Relaxed structures: PdSeS

Shear strain was applied to PdSeS between [010] and [001]. The strain is the decrease of the right angle between them, in hundredths of a radian. Indices refer to the conventional cell of the ordered crystal (Pca21). Only the atoms relaxed in the strained cells.

PdSeS (Pca21), +1.12% shear strain between [010] and [001], relaxed in PBEsol (VASP):
{"group": "Pc", "cell": {"a": 7.408, "b": 5.618, "c": 5.71, "beta": 90.64}, "sites": [["Pd", "2a", 0.2317, 0.2442, 0.5044], ["Pd", "2a", 0.7682, 0.2559, 0.0022], ["S", "2a", 0.1512, 0.1375, 0.8829], ["S", "2a", 0.8489, 0.3626, 0.3829], ["Se", "2a", 0.3333, 0.3567, 0.1163], ["Se", "2a", 0.6668, 0.1431, 0.6113]]}

PdSeS (Pca21), +2.25% shear strain between [010] and [001], relaxed in PBEsol (VASP):
{"group": "Pc", "cell": {"a": 7.408, "b": 5.618, "c": 5.71, "beta": 91.29}, "sites": [["Pd", "2a", 0.2316, 0.2441, 0.5064], ["Pd", "2a", 0.7683, 0.2558, 0.0002], ["S", "2a", 0.1511, 0.1375, 0.8837], ["S", "2a", 0.849, 0.3626, 0.3821], ["Se", "2a", 0.3332, 0.3567, 0.1196], ["Se", "2a", 0.6668, 0.1431, 0.6079]]}

PdSeS (Pca21), +3.38% shear strain between [010] and [001], relaxed in PBEsol (VASP) (doubtful):
{"group": "Pc", "cell": {"a": 7.409, "b": 5.618, "c": 5.711, "beta": 91.94}, "sites": [["Pd", "2a", 0.2312, 0.2442, 0.5079], ["Pd", "2a", 0.7686, 0.2558, 0.9986], ["S", "2a", 0.151, 0.1376, 0.8841], ["S", "2a", 0.8491, 0.3627, 0.3817], ["Se", "2a", 0.3331, 0.3567, 0.1226], ["Se", "2a", 0.6669, 0.143, 0.605]]}
